Relaxed structures: ScGaMgO4

Films of ScGaMgO4 with (11-20) faces were cut to different thicknesses. Each has the bulk's composition, and bare surfaces. The in-plane lattice was held at the bulk's, and all atoms relaxed.

The (11-20) surface of ScGaMgO4 (R3m), 5.0 Å film, relaxed in PBE (VASP):
21
Lattice="8.6605 0 0 -1.2826 5.6283 0 0 0 16.3328" pbc="T T F"
O 0.878 1.37 6.33
O 4.554 1.929 6.408
O 2.532 3.725 6.495
Mg 4.684 3.897 6.548
Ga 2.673 1.817 6.577
O 6.679 4.22 6.599
Sc -0.514 2.796 6.675
O 2.897 0.7 8.166
Mg 5.281 1.238 8.166
O 7.355 1.633 8.166
O 0.216 3.932 8.166
Ga 2.238 4.533 8.166
O 4.267 4.949 8.166
Sc 7.271 5.42 8.166
Sc -0.514 2.796 9.658
O 6.679 4.22 9.733
Ga 2.673 1.817 9.756
O 2.532 3.725 9.838
Mg 4.684 3.897 9.785
O 4.554 1.929 9.925
O 0.878 1.37 10.003

The (11-20) surface of ScGaMgO4 (R3m), 6.7 Å film, relaxed in PBE (VASP):
28
Lattice="8.6605 0 0 -1.2826 5.6283 0 0 0 17.9992" pbc="T T F"
O 4.534 1.912 6.346
O 2.465 3.675 6.448
O 0.887 1.278 6.503
Ga 2.687 1.795 6.625
Mg 4.683 3.872 6.58
O 6.66 4.234 6.608
Sc -0.51 2.86 6.802
Sc -1.271 5.601 7.963
Mg 5.325 1.214 8.072
O 7.323 1.637 8.116
Ga 2.165 4.488 8.105
O 3.045 0.725 8.238
O 0.195 4.036 8.214
O 4.155 4.886 8.197
O 0.837 1.222 9.786
O 4.796 2.072 9.802
O 2.404 3.539 9.761
Ga 2.806 1.674 9.895
Mg 4.684 4.028 9.928
O 6.681 4.451 9.883
Sc -0.63 2.787 10.037
Sc 0.132 0.046 11.197
Mg 5.324 1.058 11.419
O 7.301 1.42 11.392
Ga 2.046 4.609 11.375
O 0.246 4.092 11.496
O 3.107 0.861 11.551
O 3.893 4.726 11.653

The (11-20) surface of ScGaMgO4 (R3m), 8.3 Å film, relaxed in PBE (VASP):
35
Lattice="8.6605 0 0 -1.2826 5.6283 0 0 0 19.6656" pbc="T T F"
O 4.523 1.921 6.347
O 0.878 1.275 6.499
O 2.436 3.671 6.453
Ga 2.67 1.791 6.596
Mg 4.702 3.878 6.553
O 6.677 4.229 6.631
Sc -0.501 2.863 6.752
Mg 5.297 1.221 8.087
O 7.309 1.66 8.116
Ga 2.185 4.471 8.128
Sc -1.254 5.597 8.094
O 3.023 0.701 8.211
O 0.225 3.984 8.222
O 4.144 4.892 8.15
O 0.793 1.214 9.833
Ga 2.721 1.637 9.833
O 4.75 2.065 9.833
Sc -0.632 2.799 9.833
O 2.45 3.553 9.833
Mg 4.755 4.051 9.833
O 6.716 4.496 9.833
O 0.225 3.984 11.444
O 3.023 0.701 11.455
O 7.309 1.66 11.55
Ga 2.185 4.471 11.537
O 4.144 4.892 11.516
Mg 5.297 1.221 11.579
Sc -1.254 5.597 11.571
Sc -0.501 2.863 12.914
O 6.677 4.229 13.035
Ga 2.67 1.791 13.07
Mg 4.702 3.878 13.112
O 0.878 1.275 13.167
O 2.436 3.671 13.212
O 4.523 1.921 13.318
